Relaxed structures: Pb2TiTaO6

In Pb2TiTaO6, every Pb atom was replaced by Sn or Ba. Each began in the structure of Pb2TiTaO6, and the atoms and the lattice relaxed within its symmetry.

Pb2TiTaO6 (P4/mmm), relaxed in AM05 (VASP):
{"group": "P4/mmm", "cell": {"a": 3.982, "c": 7.98}, "sites": [["O", "2e", 0, 0.5, 0.5], ["O", "2f", 0, 0.5, 0], ["O", "2h", 0.5, 0.5, 0.2499], ["Pb", "2g", 0, 0, 0.2257], ["Ta", "1d", 0.5, 0.5, 0.5], ["Ti", "1c", 0.5, 0.5, 0]]}

Sn2TiTaO6 (P4/mmm), unstable to distortion according to a learned potential, relaxed in PBE (GPAW):
{"group": "P4/mmm", "cell": {"a": 4.015, "c": 8.048}, "sites": [["O", "2e", 0, 0.5, 0.5], ["O", "2f", 0, 0.5, 0], ["O", "2h", 0.5, 0.5, 0.2495], ["Sn", "2g", 0, 0, 0.2216], ["Ta", "1d", 0.5, 0.5, 0.5], ["Ti", "1c", 0.5, 0.5, 0]]}

Sn2TiTaO6 (P4/mmm), unstable to distortion according to a learned potential, relaxed in AM05 (VASP):
{"group": "P4/mmm", "cell": {"a": 3.97, "c": 7.957}, "sites": [["O", "2e", 0, 0.5, 0.5], ["O", "2f", 0, 0.5, 0], ["O", "2h", 0.5, 0.5, 0.249], ["Sn", "2g", 0, 0, 0.2207], ["Ta", "1d", 0.5, 0.5, 0.5], ["Ti", "1c", 0.5, 0.5, 0]]}

Ba2TiTaO6 (P4/mmm), relaxed in PBE (GPAW):
{"group": "P4/mmm", "cell": {"a": 4.081, "c": 8.194}, "sites": [["Ba", "2g", 0, 0, 0.2365], ["O", "2e", 0, 0.5, 0.5], ["O", "2f", 0, 0.5, 0], ["O", "2h", 0.5, 0.5, 0.2535], ["Ta", "1d", 0.5, 0.5, 0.5], ["Ti", "1c", 0.5, 0.5, 0]]}

Ba2TiTaO6 (P4/mmm), relaxed in AM05 (VASP):
{"group": "P4/mmm", "cell": {"a": 4.032, "c": 8.081}, "sites": [["Ba", "2g", 0, 0, 0.2361], ["O", "2e", 0, 0.5, 0.5], ["O", "2f", 0, 0.5, 0], ["O", "2h", 0.5, 0.5, 0.2524], ["Ta", "1d", 0.5, 0.5, 0.5], ["Ti", "1c", 0.5, 0.5, 0]]}

Ba2TiTaO6 (P4/mmm), held on the lattice of Pb2TiTaO6, relaxed in r2SCAN (VASP):
{"group": "P4/mmm", "cell": {"a": 4.003, "c": 8.027}, "sites": [["Ba", "2g", 0, 0, 0.237], ["O", "2e", 0, 0.5, 0.5], ["O", "2f", 0, 0.5, 0], ["O", "2h", 0.5, 0.5, 0.2518], ["Ta", "1d", 0.5, 0.5, 0.5], ["Ti", "1c", 0.5, 0.5, 0]]}

Ba2TiTaO6 (P4/mmm), held on the lattice of Pb2TiTaO6, relaxed in PBE (GPAW):
{"group": "P4/mmm", "cell": {"a": 4.032, "c": 8.083}, "sites": [["Ba", "2g", 0, 0, 0.237], ["O", "2e", 0, 0.5, 0.5], ["O", "2f", 0, 0.5, 0], ["O", "2h", 0.5, 0.5, 0.2519], ["Ta", "1d", 0.5, 0.5, 0.5], ["Ti", "1c", 0.5, 0.5, 0]]}

Ba2TiTaO6 (P4/mmm), held on the lattice of Pb2TiTaO6, relaxed in AM05 (VASP):
{"group": "P4/mmm", "cell": {"a": 3.982, "c": 7.979}, "sites": [["Ba", "2g", 0, 0, 0.2367], ["O", "2e", 0, 0.5, 0.5], ["O", "2f", 0, 0.5, 0], ["O", "2h", 0.5, 0.5, 0.2511], ["Ta", "1d", 0.5, 0.5, 0.5], ["Ti", "1c", 0.5, 0.5, 0]]}
